Relaxed structures: MnCo3

Films of MnCo3 with (11-20) faces were cut to different thicknesses. Each has the bulk's composition, and bare surfaces. The in-plane lattice was held at the bulk's, and all atoms relaxed.

The (11-20) surface of MnCo3 (P-6m2), 3.7 Å film, spin-polarized, relaxed in PBEsol:
12
Lattice="7.8209 0 0 0 4.2423 0 0 0 15.4493" pbc="T T F"
Mn 0 2.542 6.232
Co 1.991 0.589 6.536
Co 5.829 0.589 6.536
Co 3.91 1.967 6.572
Mn 0 0.412 7.725
Co 1.912 2.673 7.725
Co 5.909 2.673 7.725
Co 3.91 4.079 7.725
Co 1.991 0.589 8.913
Co 5.829 0.589 8.913
Co 3.91 1.967 8.878
Mn 0 2.542 9.217

The (11-20) surface of MnCo3 (P-6m2), 3.7 Å film, spin-polarized, relaxed in r2SCAN:
12
Lattice="8.114 0 0 0 4.4341 0 0 0 15.4493" pbc="T T F"
Mn 0 2.524 6.234
Co 2.061 0.639 6.545
Co 6.053 0.639 6.545
Co 4.057 2.126 6.61
Mn 0 0.251 7.725
Co 2.022 2.841 7.725
Co 6.092 2.841 7.725
Co 4.057 4.385 7.725
Co 4.057 2.126 8.839
Co 2.061 0.639 8.904
Co 6.053 0.639 8.904
Mn 0 2.524 9.215

The (11-20) surface of MnCo3 (P-6m2), 4.9 Å film, spin-polarized, relaxed in PBEsol:
16
Lattice="7.8209 0 0 0 4.2423 0 0 0 16.6739" pbc="T T F"
Mn 0 2.586 6.166
Co 1.982 0.547 6.535
Co 5.838 0.547 6.535
Co 3.91 1.976 6.565
Co 1.932 2.66 7.623
Co 5.889 2.66 7.623
Mn 0 0.473 7.719
Co 3.91 4.104 7.701
Co 3.91 1.983 8.973
Mn 0 2.594 8.955
Co 1.932 0.539 9.051
Co 5.889 0.539 9.051
Co 1.982 2.669 10.139
Co 5.838 2.669 10.139
Co 3.91 4.098 10.109
Mn 0 0.465 10.508

The (11-20) surface of MnCo3 (P-6m2), 4.9 Å film, spin-polarized, relaxed in r2SCAN:
16
Lattice="8.114 0 0 0 4.4341 0 0 0 16.6739" pbc="T T F"
Mn 0 2.417 6.154
Co 2.055 0.71 6.641
Co 6.059 0.71 6.641
Co 4.057 2.121 6.615
Co 2.072 2.911 7.586
Co 6.042 2.911 7.586
Mn 0 0.092 7.712
Co 4.057 4.387 7.702
Co 4.057 2.17 8.972
Mn 0 2.309 8.962
Co 2.072 0.694 9.088
Co 6.042 0.694 9.088
Co 2.055 2.927 10.033
Co 6.059 2.927 10.033
Co 4.057 4.338 10.059
Mn 0 0.2 10.52

The (11-20) surface of MnCo3 (P-6m2), 6.1 Å film, spin-polarized, relaxed in PBEsol:
20
Lattice="7.8209 0 0 0 4.2423 0 0 0 17.8986" pbc="T T F"
Mn 0 2.575 6.089
Co 2 0.554 6.472
Co 5.821 0.554 6.472
Co 3.91 1.977 6.535
Mn 0 0.469 7.625
Co 1.925 2.658 7.616
Co 5.896 2.658 7.616
Co 3.91 4.095 7.693
Co 1.976 0.542 8.949
Co 5.845 0.542 8.949
Co 3.91 1.991 8.949
Mn 0 2.614 8.949
Co 3.91 4.095 10.205
Mn 0 0.469 10.274
Co 1.925 2.658 10.283
Co 5.896 2.658 10.283
Co 2 0.554 11.426
Co 5.821 0.554 11.426
Co 3.91 1.977 11.363
Mn 0 2.575 11.809

The (11-20) surface of MnCo3 (P-6m2), 6.1 Å film, spin-polarized, relaxed in r2SCAN:
20
Lattice="8.114 0 0 0 4.4341 0 0 0 17.8986" pbc="T T F"
Mn 0 2.389 6.12
Co 2.085 0.714 6.599
Co 6.029 0.714 6.599
Co 4.057 2.144 6.607
Mn 0 0.077 7.603
Co 2.072 2.913 7.623
Co 6.042 2.913 7.623
Co 4.057 4.398 7.711
Co 2.073 0.726 8.949
Co 6.041 0.726 8.949
Co 4.057 2.164 8.949
Mn 0 2.29 8.949
Co 4.057 4.398 10.188
Mn 0 0.077 10.296
Co 2.072 2.913 10.276
Co 6.042 2.913 10.276
Co 2.085 0.714 11.3
Co 6.029 0.714 11.3
Co 4.057 2.144 11.291
Mn 0 2.389 11.778

The (11-20) surface of MnCo3 (P-6m2), 7.3 Å film, spin-polarized, relaxed in PBEsol (doubtful):
24
Lattice="7.8209 0 0 0 4.2423 0 0 0 19.1232" pbc="T T F"
Mn 0 2.235 6.298
Co 3.91 2.087 6.546
Co 1.932 0.69 6.571
Co 5.889 0.69 6.571
Co 1.964 2.791 7.657
Co 5.857 2.791 7.657
Co 3.91 4.234 7.68
Mn 0 0.064 7.772
Mn 0 2.132 8.888
Co 3.91 2.109 8.939
Co 1.962 0.694 8.97
Co 5.859 0.694 8.97
Mn 0 0.011 10.236
Co 1.962 2.815 10.153
Co 5.859 2.815 10.153
Co 3.91 4.23 10.184
Co 3.91 2.113 11.443
Mn 0 2.185 11.351
Co 1.964 0.67 11.466
Co 5.857 0.67 11.466
Co 1.932 2.811 12.553
Co 5.889 2.811 12.553
Co 3.91 4.209 12.577
Mn 0 0.114 12.825

The (11-20) surface of MnCo3 (P-6m2), 7.3 Å film, spin-polarized, relaxed in r2SCAN (doubtful):
24
Lattice="8.114 0 0 0 4.4341 0 0 0 19.1232" pbc="T T F"
Mn 0 2.373 6.065
Co 2.061 0.757 6.623
Co 6.053 0.757 6.623
Co 4.057 2.138 6.6
Mn 0 0.03 7.575
Co 2.08 2.939 7.566
Co 6.034 2.939 7.566
Co 4.057 4.396 7.679
Mn 0 2.242 8.83
Co 2.094 0.708 8.986
Co 6.02 0.708 8.986
Co 4.057 2.184 8.966
Co 2.094 2.925 10.138
Co 6.02 2.925 10.138
Co 4.057 4.401 10.157
Mn 0 0.025 10.294
Co 4.057 2.179 11.445
Mn 0 2.247 11.548
Co 2.08 0.722 11.557
Co 6.034 0.722 11.557
Co 2.061 2.975 12.5
Co 6.053 2.975 12.5
Co 4.057 4.355 12.524
Mn 0 0.156 13.059
